Computed properties of Ti2VCN2 (C2/m)

Ti2VCN2 was built from Ti2VCN2 (Immm; itself made from TiN by substitution) by rearranging the C and N atoms into a pattern of space group C2/m.

Structure relaxed by PBEsol in the program VASP. Relaxed separately: the machine-learned potential PET-MAD-S 1.6.

Computing times, on virtual CPUs of a shared server
Method | k-points | One run
PBEsol (VASP) | 7×6×7 | 2.9 min on 4 CPUs
r2SCAN (VASP) | 7×6×7 | 2.5 min on 6 CPUs
PET-MAD-S 1.6 | n/a | under 1 s on 1 CPU
One run is the wall time to compute the 12-atom cell from scratch, at fixed geometry with those k-points, plus any analysis of its bands, orbitals and charges, which differs between methods.

The density of states is a broadened average over interpolated bands, and can be 20% or more from the value at the Fermi level itself. The formation energy's elemental references include diamond-cubic C.

Property | PBEsol | PET-MAD-S 1.6
Formation energy (eV/atom) | −1.420 | −1.482
Volume per atom (Å³) | 9.19 | 9.43
Bulk modulus (GPa) | n/a | 270
Density of states within 0.4 eV of E_F (states/eV per atom) | 0.43 | n/a

It has no band gap in PBEsol, and the states at the Fermi level are mainly V d and Ti d.

At 0 K, PET-MAD-S 1.6 finds no imaginary vibration at the zone centre. In PBEsol another ordering, of space group C2, lies 14 meV/atom lower.

Monoclinic, C2/m (No. 12), with a = 5.131 Å, b = 8.868 Å, c = 5.138 Å, β = 109.4°
N 2a (0, 0, 0), 2d (0, 1/2, 1/2), 4h (0, 0.165, 1/2)
C 4g (0, 0.334, 0)
Ti 8j (0.245, 0.167, 0.247)
V 4i (0.728, 0, 0.240)